Crystal record: Ti2MnFe (P4/mmm)

Ti2MnFe was modelled from Ti2MnCo (P4/mmm; itself made from TiFe by substitution) by replacing Co by Fe.

Method
Structure relaxed by PBEsol in the program Quantum ESPRESSO. Relaxed separately: the machine-learned potential PET-OMat-S and RPBE (VASP).

Computing times, on virtual CPUs of a shared server
Method | k-points | One run
PBEsol (Quantum ESPRESSO) | 13×13×7 | 1.7 min on 8 CPUs
RPBE (VASP) | 13×13×7 | not given
PET-OMat-S | n/a | under 1 s on 1 CPU
One run is the wall time to compute the 4-atom cell from scratch, at fixed geometry with those k-points, plus any analysis of its bands, orbitals and charges, which differs between methods.

The density of states is a broadened average over interpolated bands, and can be 20% or more from the value at the Fermi level itself. The formation energy's elemental references include antiferromagnetic fcc Mn. The Fermi velocity is from interpolated bands, which at times puts it 10 to 20% too low. Bulk Ti2MnFe was computed with parallel spins. At its relaxed geometry under PBEsol, one antiparallel start ends about 20 meV per magnetic atom higher, and no other order was tried.

Properties
Property | PBEsol | PET-OMat-S | RPBE
Formation energy (eV/atom) | −0.381 | −0.368 | n/a
Spin moment per atom (μB) | 0.13 | n/a | 0.15
Volume per atom (Å³) | 12.56 | 13.07 | 13.40
Bulk modulus (GPa) | n/a | 173 | n/a
Density of states at E_F (states/eV per atom) | 0.64 | n/a | 0.60
Mean Fermi velocity (10⁵ m/s) | 3.8 | n/a | 3.9

It has no band gap in PBEsol, and the states at the Fermi level are mainly Mn d and Fe d.

Stability
At 0 K, PET-OMat-S finds no imaginary vibration in a supercell of 16 atoms.

Structure
The crystal is tetragonal (P4/mmm). Its primitive cell in extended XYZ format, in Å:
4
Lattice="2.9267 0 0 0 2.9267 0 0 0 5.8659" pbc="T T T"
Ti 0 0 4.4
Ti 0 0 1.466
Mn 1.463 1.463 0
Fe 1.463 1.463 2.933